Relaxed structures: Pt3O8

In Pt3O8, every O atom was replaced by S or Se. Each began in the structure of Pt3O8, and the atoms and the lattice relaxed within its symmetry.

Pt3O8 (R-3), relaxed in LDA (VASP):
{"group": "R-3", "cell": {"a": 6.941, "c": 8.118}, "sites": [["O", "6c", 0, 0, 0.1517], ["O", "18f", 0.009, 0.7395, 0.6246], ["Pt", "9d", 0, 0.5, 0.5]]}

Pt3O8 (R-3), relaxed in r2SCAN-L (VASP):
{"group": "R-3", "cell": {"a": 7.06, "c": 8.253}, "sites": [["O", "6c", 0, 0, 0.1521], ["O", "18f", 0.0095, 0.7393, 0.6244], ["Pt", "9d", 0, 0.5, 0.5]]}

Pt3O8 (R-3), relaxed in r2SCAN+D3(BJ)-ATM (our DFT code):
{"group": "R-3", "cell": {"a": 7.023, "c": 8.148}, "sites": [["O", "6c", 0, 0, 0.1558], ["O", "18f", 0.012, 0.7384, 0.6243], ["Pt", "9d", 0, 0.5, 0.5]]}

Pt3O8 (R-3), relaxed in HISS (our DFT code):
{"group": "R-3", "cell": {"a": 6.906, "c": 8.149}, "sites": [["O", "6c", 0, 0, 0.1553], ["O", "18f", 0.0033, 0.7311, 0.6295], ["Pt", "9d", 0, 0.5, 0.5]]}

Pt3O8 (R-3), relaxed in vdW-DF2 (SIESTA):
{"group": "R-3", "cell": {"a": 7.243, "c": 8.454}, "sites": [["O", "6c", 0, 0, 0.1481], ["O", "18f", 0.0078, 0.7398, 0.6236], ["Pt", "9d", 0, 0.5, 0.5]]}

Pt3S8 (R-3), unstable to distortion according to a learned potential, relaxed in r2SCAN (our DFT code):
{"group": "R-3", "cell": {"a": 8.439, "c": 9.77}, "sites": [["Pt", "9d", 0, 0.5, 0.5], ["S", "6c", 0, 0, 0.1025], ["S", "18f", 0.0333, 0.2714, 0.3685]]}

Pt3S8 (R-3), unstable to distortion according to a learned potential, relaxed in PBEsol (our DFT code):
{"group": "R-3", "cell": {"a": 8.354, "c": 9.641}, "sites": [["Pt", "9d", 0, 0.5, 0.5], ["S", "6c", 0, 0, 0.1052], ["S", "18f", 0.0318, 0.2688, 0.371]]}

Pt3S8 (R-3), unstable to distortion according to a learned potential, relaxed in r2SCAN-L (VASP):
{"group": "R-3", "cell": {"a": 8.475, "c": 9.81}, "sites": [["Pt", "9d", 0, 0.5, 0.5], ["S", "6c", 0, 0, 0.1023], ["S", "18f", 0.0343, 0.2708, 0.369]]}

Pt3S8 (R-3), unstable to distortion according to a learned potential, relaxed in r2SCAN+D3(BJ)-ATM (our DFT code):
{"group": "R-3", "cell": {"a": 8.402, "c": 9.726}, "sites": [["Pt", "9d", 0, 0.5, 0.5], ["S", "6c", 0, 0, 0.1029], ["S", "18f", 0.0332, 0.2703, 0.3692]]}

Pt3S8 (R-3), unstable to distortion according to a learned potential, relaxed in HISS (our DFT code):
{"group": "R-3", "cell": {"a": 8.452, "c": 9.551}, "sites": [["Pt", "9d", 0, 0.5, 0.5], ["S", "6c", 0, 0, 0.1014], ["S", "18f", 0.0332, 0.2742, 0.3678]]}

Pt3S8 (R-3), unstable to distortion according to a learned potential, relaxed in HSE06 (our DFT code):
{"group": "R-3", "cell": {"a": 8.451, "c": 9.64}, "sites": [["Pt", "9d", 0, 0.5, 0.5], ["S", "6c", 0, 0, 0.102], ["S", "18f", 0.033, 0.2729, 0.3683]]}

Pt3S8 (R-3), unstable to distortion according to a learned potential, relaxed in vdW-DF2 (SIESTA):
{"group": "R-3", "cell": {"a": 8.792, "c": 10.156}, "sites": [["Pt", "9d", 0, 0.5, 0.5], ["S", "6c", 0, 0, 0.1034], ["S", "18f", 0.0339, 0.2689, 0.3708]]}

Pt3Se8 (R-3), relaxed in PBEsol (our DFT code):
{"group": "R-3", "cell": {"a": 8.682, "c": 9.984}, "sites": [["Pt", "9d", 0, 0.5, 0.5], ["Se", "6c", 0, 0, 0.1386], ["Se", "18f", 0.0089, 0.2491, 0.3855]]}

Pt3Se8 (R-3), relaxed in LDA (VASP):
{"group": "R-3", "cell": {"a": 8.61, "c": 9.803}, "sites": [["Pt", "9d", 0, 0.5, 0.5], ["Se", "6c", 0, 0, 0.1304], ["Se", "18f", 0.0055, 0.2406, 0.3973]]}

Pt3Se8 (R-3), relaxed in r2SCAN-L (VASP):
{"group": "R-3", "cell": {"a": 8.825, "c": 10.493}, "sites": [["Pt", "9d", 0, 0.5, 0.5], ["Se", "6c", 0, 0, 0.1416], ["Se", "18f", 0.0135, 0.2592, 0.3733]]}

Pt3Se8 (R-3), relaxed in r2SCAN+D3(BJ)-ATM (our DFT code):
{"group": "R-3", "cell": {"a": 8.735, "c": 10.345}, "sites": [["Pt", "9d", 0, 0.5, 0.5], ["Se", "6c", 0, 0, 0.143], ["Se", "18f", 0.0129, 0.2584, 0.3744]]}

Pt3Se8 (R-3), relaxed in HISS (our DFT code):
{"group": "R-3", "cell": {"a": 8.727, "c": 10.311}, "sites": [["Pt", "9d", 0, 0.5, 0.5], ["Se", "6c", 0, 0, 0.1556], ["Se", "18f", 0.0155, 0.264, 0.3713]]}

Pt3Se8 (R-3), relaxed in HSE06 (our DFT code):
{"group": "R-3", "cell": {"a": 8.737, "c": 10.34}, "sites": [["Pt", "9d", 0, 0.5, 0.5], ["Se", "6c", 0, 0, 0.1485], ["Se", "18f", 0.0141, 0.261, 0.3722]]}

Pt3Se8 (R-3), relaxed in vdW-DF2 (SIESTA):
{"group": "R-3", "cell": {"a": 9.215, "c": 10.816}, "sites": [["Pt", "9d", 0, 0.5, 0.5], ["Se", "6c", 0, 0, 0.1339], ["Se", "18f", 0.0122, 0.2577, 0.3766]]}
